Relaxed structures: TaRu

The outermost plane of Ru on both faces of a (010) film of TaRu was replaced by Co, Ni or Cu. The film has 12 atoms in its cell. They relaxed, at the in-plane lattice that an earlier step gave it.

A (010) film of TaRu, about 10 Å thick, relaxed in PBEsol:
12
Lattice="3.012 0 0 0 6.0937 0 0 0 22.8433" pbc="T T F"
Ru 1.506 0 6.675
Ta 0 1.56 8.048
Ta 0 4.534 8.048
Ru 1.506 0 9.582
Ru 1.506 3.047 9.755
Ta 0 1.446 11.422
Ta 0 4.648 11.422
Ru 1.506 3.047 13.089
Ru 1.506 0 13.262
Ta 0 1.56 14.795
Ta 0 4.534 14.795
Ru 1.506 0 16.169

A (010) film of TaRu, about 10 Å thick, relaxed in r2SCAN:
12
Lattice="3.012 0 0 0 6.0937 0 0 0 22.8433" pbc="T T F"
Ru 1.506 0 6.63
Ta 0 1.565 8.019
Ta 0 4.529 8.019
Ru 1.506 0 9.558
Ru 1.506 3.047 9.749
Ta 0 1.44 11.422
Ta 0 4.654 11.422
Ru 1.506 3.047 13.094
Ru 1.506 0 13.285
Ta 0 1.565 14.824
Ta 0 4.529 14.824
Ru 1.506 0 16.213

A (010) film of TaRu, about 10 Å thick, with Co for the outermost Ru, spin-polarized, relaxed in PBEsol:
12
Lattice="3.012 0 0 0 6.0937 0 0 0 22.4938" pbc="T T F"
Co 1.506 0 6.807
Ta 0 1.598 7.901
Ta 0 4.496 7.901
Ru 1.506 0 9.563
Ru 1.506 3.047 9.655
Ta 0 1.5 11.247
Ta 0 4.594 11.247
Ru 1.506 3.047 12.839
Ru 1.506 0 12.931
Ta 0 1.598 14.593
Ta 0 4.496 14.593
Co 1.506 0 15.687

A (010) film of TaRu, about 10 Å thick, with Co for the outermost Ru, spin-polarized, relaxed in r2SCAN (doubtful):
12
Lattice="3.012 0 0 0 6.0937 0 0 0 22.4938" pbc="T T F"
Co 1.506 0 6.636
Ta 0 1.595 7.858
Ta 0 4.498 7.858
Ru 1.506 0 9.598
Ru 1.506 3.047 9.672
Ta 0 1.509 11.247
Ta 0 4.584 11.247
Ru 1.506 3.047 12.822
Ru 1.506 0 12.895
Ta 0 1.595 14.636
Ta 0 4.498 14.636
Co 1.506 0 15.858

A (010) film of TaRu, about 10 Å thick, with Ni for the outermost Ru, relaxed in PBEsol:
12
Lattice="3.012 0 0 0 6.0937 0 0 0 22.4938" pbc="T T F"
Ni 1.506 0 6.642
Ta 0 1.627 7.919
Ta 0 4.467 7.919
Ru 1.506 0 9.415
Ru 1.506 3.047 9.67
Ta 0 1.434 11.247
Ta 0 4.659 11.247
Ru 1.506 3.047 12.823
Ru 1.506 0 13.078
Ta 0 1.627 14.575
Ta 0 4.467 14.575
Ni 1.506 0 15.852

A (010) film of TaRu, about 10 Å thick, with Ni for the outermost Ru, relaxed in r2SCAN:
12
Lattice="3.012 0 0 0 6.0937 0 0 0 22.4938" pbc="T T F"
Ni 1.506 0 6.603
Ta 0 1.625 7.871
Ta 0 4.469 7.871
Ru 1.506 0 9.471
Ru 1.506 3.047 9.677
Ta 0 1.457 11.247
Ta 0 4.637 11.247
Ru 1.506 3.047 12.817
Ru 1.506 0 13.023
Ta 0 1.625 14.623
Ta 0 4.469 14.623
Ni 1.506 0 15.891

A (010) film of TaRu, about 10 Å thick, with Cu for the outermost Ru, relaxed in PBEsol:
12
Lattice="3.012 0 0 0 6.0937 0 0 0 22.4938" pbc="T T F"
Cu 1.506 0 6.331
Ta 0 1.563 7.898
Ta 0 4.531 7.898
Ru 1.506 0 9.662
Ru 1.506 3.047 9.67
Ta 0 1.516 11.247
Ta 0 4.578 11.247
Ru 1.506 0 12.832
Ru 1.506 3.047 12.824
Ta 0 1.563 14.596
Ta 0 4.531 14.596
Cu 1.506 0 16.163

A (010) film of TaRu, about 10 Å thick, with Cu for the outermost Ru, relaxed in r2SCAN:
12
Lattice="3.012 0 0 0 6.0937 0 0 0 22.4938" pbc="T T F"
Cu 1.506 0 6.269
Ta 0 1.562 7.858
Ta 0 4.531 7.858
Ru 1.506 0 9.664
Ru 1.506 3.047 9.668
Ta 0 1.516 11.247
Ta 0 4.578 11.247
Ru 1.506 0 12.829
Ru 1.506 3.047 12.826
Ta 0 1.562 14.635
Ta 0 4.531 14.635
Cu 1.506 0 16.224
